Relaxed structures: FeAs2

Films of FeAs2 with (100) faces were cut to different thicknesses. Each has the bulk's composition, and bare surfaces. The in-plane lattice was held at the bulk's, and all atoms relaxed.

The (100) surface of FeAs2 (Pnnm), 5.2 Å film, relaxed in r2SCAN:
6
Lattice="5.9663 0 0 0 2.8727 0 0 0 17.5008" pbc="T T F"
As 1.466 0 7.216
As 4.5 0 7.216
Fe 2.983 1.436 8.288
Fe 0 0 9.213
As 1.517 1.436 10.284
As 4.449 1.436 10.284

The (100) surface of FeAs2 (Pnnm), 5.2 Å film, relaxed in PBEsol:
6
Lattice="5.9063 0 0 0 2.8407 0 0 0 17.5008" pbc="T T F"
As 1.43 0 7.217
As 4.476 0 7.217
Fe 2.953 1.42 8.296
Fe 0 0 9.205
As 1.523 1.42 10.284
As 4.383 1.42 10.284

The (100) surface of FeAs2 (Pnnm), 7.9 Å film, relaxed in r2SCAN:
9
Lattice="5.9663 0 0 0 2.8727 0 0 0 20.1223" pbc="T T F"
As 1.999 0 6.46
Fe 0.042 0 7.576
As 3.748 0 8.321
As 0.844 1.436 9.134
Fe 2.983 1.436 10.061
As 5.123 1.436 10.989
As 2.218 0 11.801
Fe 5.924 0 12.546
As 3.968 0 13.662

The (100) surface of FeAs2 (Pnnm), 7.9 Å film, relaxed in PBEsol:
9
Lattice="5.9063 0 0 0 2.8407 0 0 0 20.1223" pbc="T T F"
As 1.98 0 6.467
Fe 0.027 0 7.556
As 3.738 0 8.347
As 0.85 1.42 9.109
Fe 2.953 1.42 10.061
As 5.056 1.42 11.013
As 2.169 0 11.775
Fe 5.879 0 12.566
As 3.926 0 13.655

The (100) surface of FeAs2 (Pnnm), 10.5 Å film, relaxed in r2SCAN:
12
Lattice="5.9663 0 0 0 2.8727 0 0 0 22.7438" pbc="T T F"
As 2.043 0 6.467
Fe 0.074 0 7.564
As 3.782 0 8.325
As 0.852 1.436 9.133
Fe 3.004 1.436 10.071
As 5.161 1.436 11.004
As 2.177 0 11.74
Fe 0.021 0 12.673
As 3.835 0 13.611
As 0.799 1.436 14.419
Fe 3.057 1.436 15.18
As 5.027 1.436 16.276

The (100) surface of FeAs2 (Pnnm), 10.5 Å film, relaxed in PBEsol:
12
Lattice="5.9063 0 0 0 2.8407 0 0 0 22.7438" pbc="T T F"
As 2.022 0 6.478
Fe 0.055 0 7.542
As 3.774 0 8.359
As 0.855 1.42 9.109
Fe 2.97 1.42 10.08
As 5.089 1.42 11.005
As 2.136 0 11.739
Fe 0.017 0 12.664
As 3.808 0 13.635
As 0.82 1.42 14.385
Fe 3.009 1.42 15.202
As 4.975 1.42 16.266

The (100) surface of FeAs2 (Pnnm), 13.1 Å film, relaxed in r2SCAN:
15
Lattice="5.9663 0 0 0 2.8727 0 0 0 25.3652" pbc="T T F"
As 2.013 0 6.467
Fe 0.045 0 7.567
As 3.755 0 8.322
As 0.825 1.436 9.136
Fe 2.977 1.436 10.065
As 5.127 1.436 11.006
As 2.172 0 11.743
Fe 0 0 12.683
As 3.794 0 13.622
As 0.839 1.436 14.359
Fe 2.989 1.436 15.301
As 5.142 1.436 16.229
As 2.211 0 17.043
Fe 5.921 0 17.799
As 3.954 0 18.898

The (100) surface of FeAs2 (Pnnm), 13.1 Å film, relaxed in PBEsol:
15
Lattice="5.9063 0 0 0 2.8407 0 0 0 25.3652" pbc="T T F"
As 1.998 0 6.477
Fe 0.035 0 7.547
As 3.754 0 8.357
As 0.835 1.42 9.115
Fe 2.948 1.42 10.072
As 5.061 1.42 11.012
As 2.136 0 11.744
Fe 0 0 12.683
As 3.77 0 13.622
As 0.845 1.42 14.353
Fe 2.958 1.42 15.293
As 5.071 1.42 16.25
As 2.152 0 17.008
Fe 5.871 0 17.819
As 3.908 0 18.888
